Relaxed structures: CaCoGa4

The amount of Ge in CaCoGa4 was varied, by putting it in place of one Ga atom (4-fold site) in cells of 48, 24 and 12 atoms. In each cell the atoms and the lattice relaxed.

CaCoGa4 (Cmcm), relaxed in PBEsol (our DFT code):
{"group": "Cmcm", "cell": {"a": 4.028, "b": 15.452, "c": 6.475}, "sites": [["Ca", "4c", 0, 0.3788, 0.25], ["Co", "4c", 0, 0.2763, 0.75], ["Ga", "4a", 0, 0, 0], ["Ga", "4c", 0, 0.4265, 0.75], ["Ga", "8f", 0, 0.1881, 0.0508]]}

CaCoGa4 (Cmcm), relaxed in HSE12s (our DFT code):
{"group": "Cmcm", "cell": {"a": 4.042, "b": 15.646, "c": 6.543}, "sites": [["Ca", "4c", 0, 0.3788, 0.25], ["Co", "4c", 0, 0.2754, 0.75], ["Ga", "4a", 0, 0, 0], ["Ga", "4c", 0, 0.4228, 0.75], ["Ga", "8f", 0, 0.1904, 0.0518]]}

CaCoGa4 (Cmcm), relaxed in HSE06 (our DFT code):
{"group": "Cmcm", "cell": {"a": 4.049, "b": 15.647, "c": 6.54}, "sites": [["Ca", "4c", 0, 0.3789, 0.25], ["Co", "4c", 0, 0.2758, 0.75], ["Ga", "4a", 0, 0, 0], ["Ga", "4c", 0, 0.4237, 0.75], ["Ga", "8f", 0, 0.19, 0.0514]]}

CaCoGa4 (Cmcm), relaxed in vdW-DF (SIESTA):
{"group": "Cmcm", "cell": {"a": 4.212, "b": 16.099, "c": 6.721}, "sites": [["Ca", "4c", 0, 0.3779, 0.25], ["Co", "4c", 0, 0.2781, 0.75], ["Ga", "4a", 0, 0, 0], ["Ga", "4c", 0, 0.4271, 0.75], ["Ga", "8f", 0, 0.1896, 0.0494]]}

Ge substituting for Ga (4-fold site) in CaCoGa4 (Cmcm), 3.12% Ge, relaxed in r2SCAN (our DFT code):
48
Lattice="6.0918 -7.7803 0.0083 -2.029 -7.7861 6.4967 -2.0294 -7.7724 -6.4806" pbc="T T T"
Co 0.003 -11.245 -4.852
Ga -0.034 -8.923 -4.863
Ca 2.042 -13.666 -4.841
Ga -2.03 -10.733 -3.575
Ga 2.015 -10.661 -3.568
Ga 4.06 -15.563 -3.204
Ga 0.009 -12.608 -2.896
Ge 4.061 -12.581 -2.903
Co -0.038 -4.319 -1.657
Ca 2.029 -17.435 -1.608
Ga -2.011 -14.401 -1.607
Ga 1.979 -14.421 -1.582
Co -2.024 -12.082 -1.614
Co 2.071 -12.101 -1.647
Ca -0.004 -9.655 -1.606
Ca 4.063 -9.651 -1.605
Ga 0.058 -6.639 -1.595
Ga 2.033 -20.389 -0.32
Ga 4.062 -12.655 -0.301
Ga 0.012 -12.613 -0.326
Ga 2.023 -4.827 -0.332
Ga 4.063 -15.548 0.004
Ga 2.047 -7.791 0.033
Ga -0.013 -15.574 0.054
Ga 2.03 -10.75 0.333
Ga -2.035 -10.731 0.344
Ga 0.001 -2.974 0.325
Ga 0.008 -18.5 0.355
Ga 2.048 -16.72 1.631
Ca 2.026 -13.693 1.645
Co -0.005 -11.258 1.633
Co 4.061 -11.258 1.627
Ga 0.001 -8.938 1.622
Ga 4.075 -8.935 1.627
Ca 0.006 -5.915 1.634
Co 2.034 -19.042 1.662
Ca -2.037 -13.674 1.653
Ga -2.012 -10.668 2.919
Ga 2.029 -10.725 2.913
Ga 0.002 -15.578 3.248
Ga 2.034 -7.789 3.231
Ga -2.028 -7.777 3.265
Ga -0.001 -12.605 3.595
Ga 4.062 -12.619 3.59
Ga 2.018 -14.405 4.876
Co 2.03 -12.084 4.876
Ca 0.008 -9.656 4.884
Ga 4.062 -15.55 6.495

Ge substituting for Ga (4-fold site) in CaCoGa4 (Cmcm), 3.12% Ge, relaxed in PBEsol (our DFT code):
48
Lattice="6.0576 -7.7242 0.007 -2.0175 -7.7288 6.4601 -2.0179 -7.7172 -6.4465" pbc="T T T"
Ca 2.03 -13.559 -4.818
Co 0.003 -11.165 -4.828
Ga -0.026 -8.844 -4.836
Ga -2.018 -10.637 -3.552
Ga 2.003 -10.576 -3.545
Ga 4.037 -15.449 -3.189
Ga 0.009 -12.536 -2.888
Ge 4.039 -12.511 -2.893
Ca 2.018 -17.32 -1.602
Ga -2.004 -14.313 -1.6
Ga 1.979 -14.332 -1.578
Co -2.013 -11.994 -1.606
Co 2.059 -12.014 -1.638
Ca -0.003 -9.597 -1.599
Ca 4.04 -9.592 -1.602
Ga 0.045 -6.607 -1.589
Co -0.037 -4.288 -1.646
Ga 2.022 -20.257 -0.316
Ga 4.039 -12.576 -0.294
Ga 0.013 -12.54 -0.322
Ga 2.011 -4.811 -0.327
Ga -0.012 -15.458 0.04
Ga 4.04 -15.441 0.007
Ga 2.036 -7.733 0.022
Ga 0.007 -18.351 0.345
Ga 2.02 -10.653 0.324
Ga -2.024 -10.633 0.336
Ga 0.001 -2.93 0.317
Ga 2.03 -16.582 1.622
Ca -2.025 -13.565 1.639
Ca 2.015 -13.584 1.633
Co -0.004 -11.176 1.62
Co 4.038 -11.175 1.619
Ga 0.005 -8.857 1.613
Ga 4.049 -8.854 1.618
Ca 0.007 -5.86 1.623
Co 2.022 -18.904 1.651
Ga -2 -10.581 2.907
Ga 2.017 -10.631 2.901
Ga 0.001 -15.457 3.234
Ga -2.016 -7.72 3.242
Ga 2.022 -7.729 3.22
Ga -0.001 -12.534 3.567
Ga 4.04 -12.546 3.563
Ga 2.012 -14.316 4.85
Co 2.02 -11.996 4.847
Ca 0.007 -9.597 4.855
Ga 4.039 -15.441 6.461

Ge substituting for Ga (4-fold site) in CaCoGa4 (Cmcm), 3.12% Ge, relaxed in HSE12s (our DFT code):
48
Lattice="6.0842 -7.8042 0.0113 -2.0266 -7.8125 6.5364 -2.027 -7.7938 -6.5143" pbc="T T T"
Ca 2.041 -13.69 -4.865
Co -0.001 -11.291 -4.873
Ga -0.035 -8.985 -4.888
Ga -2.029 -10.786 -3.595
Ga 2.013 -10.715 -3.586
Ga 2.024 -7.814 -3.264
Ga 4.053 -15.59 -3.209
Ga 0.011 -12.628 -2.905
Ge 4.054 -12.618 -2.905
Co 2.074 -12.123 -1.652
Co -0.045 -4.317 -1.666
Ca 2.027 -17.499 -1.606
Ga -2.008 -14.403 -1.612
Ga 1.982 -14.424 -1.585
Co -2.021 -12.101 -1.621
Ca -0.005 -9.694 -1.613
Ca 4.056 -9.693 -1.614
Ga 0.051 -6.619 -1.602
Ga 2.03 -20.43 -0.318
Ga 4.056 -12.681 -0.303
Ga 0.008 -12.629 -0.324
Ga 2.023 -4.819 -0.336
Ga 4.059 -15.599 0.017
Ga 2.043 -7.817 0.035
Ga -0.013 -15.62 0.06
Ga 2.028 -10.798 0.342
Ga 0.001 -2.995 0.328
Ga 0.006 -18.577 0.367
Ga -2.03 -10.784 0.353
Ga 2.044 -16.82 1.643
Co 4.059 -11.308 1.637
Ga 0 -9.005 1.635
Ga 4.074 -9 1.641
Ca 0.008 -5.922 1.644
Co 2.031 -19.129 1.689
Ca -2.037 -13.701 1.668
Ca 2.023 -13.726 1.659
Co -0.001 -11.309 1.651
Ga 2.03 -10.778 2.932
Ga -2.011 -10.727 2.937
Ga -2.025 -7.802 3.286
Ga 2.037 -7.813 3.253
Ga -0.002 -12.63 3.624
Ga 4.056 -12.641 3.616
Ga 2.015 -14.411 4.907
Co 2.028 -12.107 4.906
Ca 0.01 -9.699 4.911
Ga 4.057 -15.6 6.531

Ge substituting for Ga (4-fold site) in CaCoGa4 (Cmcm), 3.12% Ge, relaxed in HSE06 (our DFT code):
48
Lattice="6.0951 -7.8088 0.0095 -2.0299 -7.8154 6.5281 -2.0304 -7.7997 -6.5097" pbc="T T T"
Ca 2.045 -13.701 -4.863
Co 0.002 -11.292 -4.871
Ga -0.035 -8.979 -4.885
Ga -2.032 -10.786 -3.592
Ga 2.018 -10.715 -3.583
Ga 2.03 -7.82 -3.261
Ga 4.061 -15.605 -3.214
Ga 0.012 -12.641 -2.907
Ge 4.062 -12.623 -2.91
Co 2.077 -12.137 -1.653
Co -0.043 -4.326 -1.665
Ca 2.031 -17.509 -1.61
Ga -2.011 -14.426 -1.613
Ga 1.985 -14.446 -1.589
Co -2.025 -12.115 -1.622
Ca -0.004 -9.7 -1.613
Ca 4.064 -9.699 -1.612
Ga 0.052 -6.637 -1.604
Ga 2.035 -20.449 -0.32
Ga 4.064 -12.693 -0.303
Ga 0.011 -12.644 -0.325
Ga 2.025 -4.83 -0.333
Ga 4.066 -15.606 0.011
Ga 2.048 -7.819 0.033
Ga -0.014 -15.631 0.056
Ga -2.034 -10.784 0.347
Ga 2.031 -10.799 0.336
Ga 0.002 -2.993 0.325
Ga 0.007 -18.58 0.359
Ga 2.049 -16.813 1.64
Co -0.003 -11.308 1.645
Co 4.065 -11.308 1.634
Ga 0.002 -8.997 1.631
Ga 4.079 -8.992 1.637
Ca 0.008 -5.926 1.642
Co 2.036 -19.129 1.679
Ca -2.039 -13.711 1.663
Ca 2.027 -13.735 1.654
Ga 2.033 -10.777 2.929
Ga -2.015 -10.725 2.934
Ga 4.065 -15.614 3.29
Ga 2.039 -7.816 3.25
Ga 4.063 -12.654 3.607
Ga -0.001 -12.64 3.615
Ga 2.019 -14.433 4.9
Co 2.032 -12.12 4.9
Ca 0.009 -9.703 4.905
Ga 4.065 -15.607 6.524

Ge substituting for Ga (4-fold site) in CaCoGa4 (Cmcm), 6.25% Ge, relaxed in r2SCAN (our DFT code):
24
Lattice="4.0593 0.0127 -6.4783 4.0587 -0.0103 6.478 -2.0318 -7.7896 0.0136" pbc="T T T"
Ga 2.029 -7.758 -6.455
Ga 4.038 -2.888 -3.574
Ga 4.057 0.001 -3.259
Ga 2.029 -4.814 -2.903
Co -0.036 -4.33 -1.653
Co 4.094 -4.328 -1.652
Ga 0.043 -6.649 -1.587
Ga 4.012 -6.649 -1.589
Ca 2.028 -1.87 -1.607
Ca 6.088 -1.872 -1.612
Ga 6.088 -4.88 -0.299
Ga 2.028 -4.816 -0.342
Ga 4.057 -0.013 0.029
Ga 0.002 -2.991 0.326
Ga 4.055 -2.979 0.324
Co 2.026 -3.48 1.645
Co 6.087 -3.469 1.617
Ga 2.026 -1.159 1.607
Ga 6.091 -1.145 1.603
Ca 0.022 -5.914 1.655
Ca 4.035 -5.908 1.652
Ga 4.077 -2.906 2.902
Ga 4.061 -0.028 3.258
Ge 2.028 -4.801 3.58

Ge substituting for Ga (4-fold site) in CaCoGa4 (Cmcm), 6.25% Ge, relaxed in PBEsol (our DFT code):
24
Lattice="4.0383 0.0115 -6.4429 4.0376 -0.0091 6.4425 -2.0213 -7.7288 0.0122" pbc="T T T"
Ga 2.019 -7.707 -6.424
Ga 4.018 -2.857 -3.551
Ga 2.015 -7.72 -3.225
Ga 2.018 -4.801 -2.895
Ga 0.036 -6.613 -1.579
Ga 3.998 -6.613 -1.58
Co -0.035 -4.296 -1.642
Co 4.072 -4.295 -1.642
Ca 2.018 -1.867 -1.601
Ca 6.056 -1.869 -1.606
Ga 6.057 -4.854 -0.293
Ga 2.018 -4.796 -0.337
Ga 4.036 -0.013 0.023
Ga 0.002 -2.942 0.318
Ga 4.034 -2.935 0.317
Ca 0.021 -5.857 1.641
Ca 4.014 -5.851 1.638
Co 2.016 -3.453 1.636
Co 6.056 -3.439 1.609
Ga 2.019 -1.133 1.604
Ga 6.057 -1.118 1.598
Ga 4.055 -2.874 2.891
Ga 4.04 -0.016 3.247
Ge 2.018 -4.788 3.554

Ge substituting for Ga (4-fold site) in CaCoGa4 (Cmcm), 6.25% Ge, relaxed in HSE12s (our DFT code):
24
Lattice="4.0427 0.0157 -6.5265 4.0411 -0.0148 6.5255 -2.0218 -7.8166 0.0183" pbc="T T T"
Ga 2.023 -7.784 -6.494
Ga 4.022 -2.919 -3.6
Ga 4.039 0.005 -3.283
Ga 2.021 -4.815 -2.919
Co -0.043 -4.321 -1.664
Co 4.084 -4.324 -1.665
Ga 0.039 -6.623 -1.597
Ga 4.002 -6.628 -1.606
Ca 2.021 -1.882 -1.618
Ca 6.064 -1.888 -1.627
Ga 6.063 -4.885 -0.304
Ga 2.019 -4.807 -0.345
Ga 4.04 -0.013 0.029
Ga 0.003 -3.012 0.332
Ga 4.039 -3.007 0.329
Co 6.062 -3.503 1.629
Ga 2.019 -1.214 1.612
Ga 6.062 -1.192 1.616
Ca 0.025 -5.923 1.67
Ca 4.014 -5.918 1.666
Co 2.02 -3.525 1.673
Ga 4.062 -2.941 2.923
Ga 4.045 -0.015 3.287
Ge 2.019 -4.824 3.619

Ge substituting for Ga (4-fold site) in CaCoGa4 (Cmcm), 6.25% Ge, relaxed in HSE06 (our DFT code):
24
Lattice="4.0542 0.0134 -6.5139 4.0524 -0.0126 6.5128 -2.0274 -7.8196 0.0155" pbc="T T T"
Ga 2.03 -7.788 -6.486
Ga 4.035 -2.915 -3.592
Ga 4.051 0.003 -3.274
Ga 2.026 -4.821 -2.918
Co -0.04 -4.333 -1.662
Co 4.094 -4.336 -1.662
Ga 0.04 -6.643 -1.597
Ga 4.012 -6.648 -1.603
Ca 2.026 -1.884 -1.616
Ca 6.081 -1.89 -1.622
Ga 6.08 -4.891 -0.301
Ga 2.026 -4.819 -0.344
Ga 4.051 -0.014 0.029
Ga 0.004 -3.01 0.328
Ga 4.049 -3.002 0.325
Co 6.08 -3.494 1.625
Ga 2.025 -1.197 1.611
Ga 6.08 -1.177 1.612
Ca 0.024 -5.927 1.666
Ca 4.027 -5.921 1.661
Co 2.025 -3.513 1.664
Ga 4.072 -2.935 2.918
Ga 4.056 -0.018 3.279
Ge 2.025 -4.82 3.605

Ge substituting for Ga (4-fold site) in CaCoGa4 (Cmcm), 12.5% Ge, relaxed in r2SCAN (our DFT code):
12
Lattice="-4.0623 0 0 0 0.0224 -6.4601 2.0312 -7.7934 0.0263" pbc="T T T"
Ga -2.031 -7.765 -6.401
Ga 0 -3 -6.144
Ga -2.031 -1.13 -4.872
Ca 0 -5.891 -4.778
Co -2.031 -3.453 -4.822
Ga 0 -2.839 -3.572
Ga 0 -0.012 -3.219
Ge -2.031 -4.772 -2.886
Co 0 -4.348 -1.683
Ga 0 -6.667 -1.552
Ca -2.031 -1.873 -1.595
Ga -2.031 -4.864 -0.308

Ge substituting for Ga (4-fold site) in CaCoGa4 (Cmcm), 12.5% Ge, relaxed in PBEsol (our DFT code):
12
Lattice="-4.0424 0 0 0 0.0208 -6.4246 2.0212 -7.7277 0.0244" pbc="T T T"
Ga 0 0.017 -6.396
Ga 0 -2.946 -6.117
Ca 0 -5.831 -4.762
Co -2.021 -3.424 -4.795
Ga -2.021 -1.104 -4.837
Ga 0 -2.813 -3.547
Ga 0 0.003 -3.196
Ge -2.021 -4.764 -2.879
Co 0 -4.311 -1.67
Ca -2.021 -1.869 -1.592
Ga 0 -6.627 -1.544
Ga -2.021 -4.834 -0.302

Ge substituting for Ga (4-fold site) in CaCoGa4 (Cmcm), 12.5% Ge, relaxed in HSE12s (our DFT code):
12
Lattice="-4.0567 0 0 0 0.0256 -6.4844 2.0284 -7.807 0.0301" pbc="T T T"
Ga -2.028 -7.777 -6.413
Ga 0 -3.007 -6.165
Ga -2.028 -1.172 -4.895
Ca 0 -5.885 -4.795
Co -2.028 -3.483 -4.827
Ga 0 -2.868 -3.582
Ga 0 0.005 -3.236
Ge -2.028 -4.785 -2.884
Co 0 -4.34 -1.69
Ga 0 -6.64 -1.56
Ca -2.028 -1.878 -1.605
Ga -2.028 -4.846 -0.315

Ge substituting for Ga (4-fold site) in CaCoGa4 (Cmcm), 12.5% Ge, relaxed in HSE06 (our DFT code):
12
Lattice="-4.0658 0 0 0 0.0227 -6.4784 2.0329 -7.8113 0.0266" pbc="T T T"
Ga -2.033 -7.784 -6.414
Ga 0 -3.009 -6.163
Ga -2.033 -1.16 -4.89
Ca 0 -5.892 -4.792
Co -2.033 -3.475 -4.828
Ga 0 -2.865 -3.58
Ga 0 -0.001 -3.228
Ge -2.033 -4.783 -2.888
Co 0 -4.351 -1.689
Ga 0 -6.658 -1.563
Ca -2.033 -1.884 -1.604
Ga -2.033 -4.859 -0.312

Ge substituting for Ga (4-fold site) in CaCoGa4 (Cmcm), 12.5% Ge, relaxed in vdW-DF (SIESTA):
12
Lattice="-4.2149 0 0 0 0.0319 -6.6995 2.1074 -8.0389 0.0378" pbc="T T T"
Ga -2.107 -8.004 -6.624
Ga 0 -3.087 -6.383
Ga -2.107 -1.133 -5.056
Co -2.107 -3.529 -4.997
Ca 0 -6.041 -4.94
Ga 0 -2.93 -3.691
Ga 0 -0.005 -3.339
Ge -2.107 -4.929 -2.999
Co 0 -4.496 -1.744
Ca -2.107 -1.96 -1.652
Ga 0 -6.894 -1.604
Ga -2.107 -5.02 -0.29
